Relaxed structures: Sc6NiZn5

Films of Sc6NiZn5 with (010) faces were cut to different thicknesses. Each has the bulk's composition, and bare surfaces. Indices refer to the conventional cell of the ordered crystal (Cmmm). On the cubic axes of the simpler crystal in which Ni and Zn aren't told apart, (010) is of the type {110}. The in-plane lattice was held at the bulk's, and all atoms relaxed.

Sc6NiZn5 (Cmmm), relaxed in PBEsol:
{"group": "Cmmm", "cell": {"a": 4.63, "b": 13.865, "c": 6.539}, "sites": [["Ni", "2b", 0, 0.5, 0], ["Sc", "4k", 0, 0, 0.2404], ["Sc", "8n", 0, 0.3383, 0.2449], ["Zn", "2c", 0, 0.5, 0.5], ["Zn", "4i", 0, 0.1716, 0], ["Zn", "4j", 0, 0.169, 0.5]]}

Sc6NiZn5 (Cmmm), relaxed in r2SCAN+rVV10:
{"group": "Cmmm", "cell": {"a": 4.654, "b": 13.935, "c": 6.572}, "sites": [["Ni", "2b", 0, 0.5, 0], ["Sc", "4k", 0, 0, 0.2407], ["Sc", "8n", 0, 0.3381, 0.2449], ["Zn", "2c", 0, 0.5, 0.5], ["Zn", "4i", 0, 0.1709, 0], ["Zn", "4j", 0, 0.169, 0.5]]}

The (010) surface of Sc6NiZn5 (Cmmm), 6.9 Å film, relaxed in r2SCAN:
12
Lattice="6.5967 0 0 0 4.6707 0 0 0 17.759" pbc="T T F"
Zn 0 2.335 6.513
Sc 1.603 0 6.6
Sc 4.994 0 6.6
Zn 3.298 2.335 6.662
Ni 0 0 8.879
Zn 3.298 0 8.879
Sc 1.57 2.335 8.879
Sc 5.026 2.335 8.879
Zn 3.298 2.335 11.097
Sc 1.603 0 11.159
Sc 4.994 0 11.159
Zn 0 2.335 11.246

The (010) surface of Sc6NiZn5 (Cmmm), 6.9 Å film, relaxed in PBEsol:
12
Lattice="6.5384 0 0 0 4.6305 0 0 0 17.759" pbc="T T F"
Zn 0 2.315 6.529
Sc 1.587 0 6.626
Sc 4.951 0 6.626
Zn 3.269 2.315 6.688
Ni 0 0 8.879
Zn 3.269 0 8.879
Sc 1.554 2.315 8.879
Sc 4.985 2.315 8.879
Sc 1.587 0 11.133
Sc 4.951 0 11.133
Zn 3.269 2.315 11.071
Zn 0 2.315 11.23

The (010) surface of Sc6NiZn5 (Cmmm), 6.9 Å film, relaxed in r2SCAN+rVV10:
12
Lattice="6.5729 0 0 0 4.6542 0 0 0 17.759" pbc="T T F"
Zn 0 2.327 6.526
Sc 1.6 0 6.596
Sc 4.973 0 6.596
Zn 3.286 2.327 6.668
Ni 0 0 8.879
Zn 3.286 0 8.879
Sc 1.566 2.327 8.879
Sc 5.007 2.327 8.879
Zn 3.286 2.327 11.091
Sc 1.6 0 11.163
Sc 4.973 0 11.163
Zn 0 2.327 11.233

The (010) surface of Sc6NiZn5 (Cmmm), 13.9 Å film, relaxed in r2SCAN:
24
Lattice="6.5967 0 0 0 4.6707 0 0 0 24.6923" pbc="T T F"
Sc 1.611 0 6.501
Sc 4.985 0 6.501
Zn 0 2.335 6.578
Zn 3.298 2.335 6.639
Ni 0 0 8.508
Zn 3.298 0 8.73
Sc 1.57 2.335 8.878
Sc 5.027 2.335 8.878
Sc 1.633 0 11.063
Sc 4.964 0 11.063
Zn 3.298 2.335 11.301
Zn 0 2.335 11.369
Zn 0 0 13.323
Zn 3.298 0 13.391
Sc 1.633 2.335 13.63
Sc 4.964 2.335 13.63
Sc 1.57 0 15.814
Sc 5.027 0 15.814
Zn 3.298 2.335 15.962
Ni 0 2.335 16.184
Zn 0 0 18.114
Zn 3.298 0 18.053
Sc 1.611 2.335 18.191
Sc 4.985 2.335 18.191

The (010) surface of Sc6NiZn5 (Cmmm), 13.9 Å film, relaxed in PBEsol:
24
Lattice="6.5384 0 0 0 4.6305 0 0 0 24.6923" pbc="T T F"
Sc 1.595 0 6.55
Sc 4.943 0 6.55
Zn 0 2.315 6.627
Zn 3.269 2.315 6.698
Ni 0 0 8.55
Zn 3.269 0 8.761
Sc 1.556 2.315 8.911
Sc 4.982 2.315 8.911
Sc 1.619 0 11.073
Sc 4.919 0 11.073
Zn 3.269 2.315 11.312
Zn 0 2.315 11.378
Zn 0 0 13.314
Zn 3.269 0 13.38
Sc 1.619 2.315 13.62
Sc 4.919 2.315 13.62
Sc 1.556 0 15.781
Sc 4.982 0 15.781
Zn 3.269 2.315 15.931
Ni 0 2.315 16.143
Zn 3.269 0 17.994
Zn 0 0 18.065
Sc 1.595 2.315 18.142
Sc 4.943 2.315 18.142

The (010) surface of Sc6NiZn5 (Cmmm), 13.9 Å film, relaxed in r2SCAN+rVV10:
24
Lattice="6.5729 0 0 0 4.6542 0 0 0 24.6923" pbc="T T F"
Sc 1.606 0 6.506
Sc 4.967 0 6.506
Zn 0 2.327 6.602
Zn 3.286 2.327 6.662
Ni 0 0 8.523
Zn 3.286 0 8.734
Sc 1.565 2.327 8.893
Sc 5.008 2.327 8.893
Sc 1.626 0 11.062
Sc 4.947 0 11.062
Zn 3.286 2.327 11.31
Zn 0 2.327 11.376
Zn 0 0 13.317
Zn 3.286 0 13.383
Sc 1.626 2.327 13.63
Sc 4.947 2.327 13.63
Sc 1.565 0 15.799
Sc 5.008 0 15.799
Zn 3.286 2.327 15.959
Ni 0 2.327 16.169
Zn 3.286 0 18.031
Zn 0 0 18.09
Sc 1.606 2.327 18.186
Sc 4.967 2.327 18.186

The (010) surface of Sc6NiZn5 (Cmmm), 20.8 Å film, relaxed in r2SCAN:
36
Lattice="6.5967 0 0 0 4.6707 0 0 0 31.6256" pbc="T T F"
Sc 1.614 0 6.472
Sc 4.983 0 6.472
Zn 0 2.335 6.53
Zn 3.298 2.335 6.588
Ni 0 0 8.494
Zn 3.298 0 8.721
Sc 1.573 2.335 8.832
Sc 5.023 2.335 8.832
Sc 1.627 0 11.058
Sc 4.969 0 11.058
Zn 3.298 2.335 11.215
Zn 0 2.335 11.284
Zn 0 0 13.38
Zn 3.298 0 13.409
Sc 1.619 2.335 13.567
Sc 4.978 2.335 13.567
Sc 1.586 0 15.813
Sc 5.01 0 15.813
Ni 0 2.335 15.813
Zn 3.298 2.335 15.813
Sc 1.619 2.335 18.059
Sc 4.978 2.335 18.059
Zn 0 0 18.245
Zn 3.298 0 18.216
Zn 0 2.335 20.341
Zn 3.298 2.335 20.411
Sc 1.627 0 20.567
Sc 4.969 0 20.567
Sc 1.573 2.335 22.793
Sc 5.023 2.335 22.793
Zn 3.298 0 22.905
Ni 0 0 23.132
Zn 3.298 2.335 25.038
Zn 0 2.335 25.095
Sc 1.614 0 25.153
Sc 4.983 0 25.153

The (010) surface of Sc6NiZn5 (Cmmm), 20.8 Å film, relaxed in PBEsol:
36
Lattice="6.5384 0 0 0 4.6305 0 0 0 31.6256" pbc="T T F"
Sc 1.597 0 6.553
Sc 4.941 0 6.553
Zn 0 2.315 6.608
Zn 3.269 2.315 6.679
Ni 0 0 8.57
Zn 3.269 0 8.782
Sc 1.559 2.315 8.895
Sc 4.979 2.315 8.895
Sc 1.614 0 11.096
Sc 4.924 0 11.096
Zn 0 2.315 11.326
Zn 3.269 2.315 11.257
Zn 0 0 13.394
Zn 3.269 0 13.425
Sc 1.606 2.315 13.585
Sc 4.932 2.315 13.585
Sc 1.573 0 15.813
Sc 4.965 0 15.813
Ni 0 2.315 15.813
Zn 3.269 2.315 15.813
Sc 1.606 2.315 18.041
Sc 4.932 2.315 18.041
Zn 0 0 18.231
Zn 3.269 0 18.2
Zn 0 2.315 20.3
Zn 3.269 2.315 20.369
Sc 1.614 0 20.53
Sc 4.924 0 20.53
Sc 1.559 2.315 22.731
Sc 4.979 2.315 22.731
Zn 3.269 0 22.844
Ni 0 0 23.056
Zn 3.269 2.315 24.947
Zn 0 2.315 25.018
Sc 1.597 0 25.072
Sc 4.941 0 25.072

The (010) surface of Sc6NiZn5 (Cmmm), 20.8 Å film, relaxed in r2SCAN+rVV10:
36
Lattice="6.5729 0 0 0 4.6542 0 0 0 31.6256" pbc="T T F"
Sc 1.609 0 6.494
Sc 4.964 0 6.494
Zn 0 2.327 6.568
Zn 3.286 2.327 6.625
Ni 0 0 8.529
Zn 3.286 0 8.742
Sc 1.569 2.327 8.861
Sc 5.004 2.327 8.861
Sc 1.621 0 11.073
Sc 4.952 0 11.073
Zn 3.286 2.327 11.234
Zn 0 2.327 11.302
Zn 0 0 13.389
Zn 3.286 0 13.417
Sc 1.614 2.327 13.574
Sc 4.959 2.327 13.574
Sc 1.582 0 15.813
Sc 4.991 0 15.813
Ni 0 2.327 15.813
Zn 3.286 2.327 15.813
Sc 1.614 2.327 18.051
Sc 4.959 2.327 18.051
Zn 0 0 18.237
Zn 3.286 0 18.209
Zn 0 2.327 20.324
Zn 3.286 2.327 20.392
Sc 1.621 0 20.553
Sc 4.952 0 20.553
Sc 1.569 2.327 22.764
Sc 5.004 2.327 22.764
Zn 3.286 0 22.884
Ni 0 0 23.097
Zn 3.286 2.327 25.001
Sc 1.609 0 25.132
Sc 4.964 0 25.132
Zn 0 2.327 25.058
